Crystal record: InYAl (P-62m)

This crystal was built from MgYZn (P-62m) by replacing Mg by In, then replacing Zn by Al.

How was it computed?
We optimised the atoms and lattice with plane-wave r2SCAN in VASP, keeping the symmetry. For comparison we relaxed it with PBEsol (VASP) and the machine-learned potential PET-MAD-S 1.6.

Computing times, on virtual CPUs of a shared Intel Xeon server
Method | k-points | One run
r2SCAN (VASP) | 5×5×7 | not given
r2SCAN (GPAW) | 5×5×7 | 5.5 min on 6 CPUs
PBEsol (VASP) | 5×5×7 | not given
mBEEF (VASP) | 5×5×7 | not given
r2SCAN+rVV10 (VASP) | 5×5×7 | not given
PET-MAD-S 1.6 | n/a | under 1 s on 1 CPU
One run is the wall time to compute the 9-atom cell from scratch, at fixed geometry with those k-points, plus any analysis of its bands, orbitals and charges, which differs between methods.

The density of states is a broadened average over interpolated bands, and can be 20% or more from the value at the Fermi level itself.

What does the calculation predict?
Formation energy (eV/atom): r2SCAN gives −0.487, PBEsol gives −0.435, PET-MAD-S 1.6 gives −0.491
Volume per atom (Å³): r2SCAN gives 23.38, PBEsol gives 22.73, PET-MAD-S 1.6 gives 23.34
Bulk modulus (GPa): PET-MAD-S 1.6 gives 57
Density of states at E_F (states/eV per atom): r2SCAN gives 0.58, PBEsol gives 0.66

It has no band gap in r2SCAN.

What is known of its stability?
At 0 K, PET-MAD-S 1.6 finds no imaginary vibration in a supercell of 18 atoms.

Where are the atoms?
The crystal is hexagonal (P-62m). Its primitive cell in POSCAR format:
InYAl
1.0
7.502 0 0
-3.751 6.4969 0
0 0 4.3164
In Al Y
3 3 3
Direct
0 0.2617 0.5
0.2617 0 0.5
0.7383 0.7383 0.5
0 0 0
0.6667 0.3333 0.5
0.3333 0.6667 0.5
0 0.6017 0
0.6017 0 0
0.3983 0.3983 0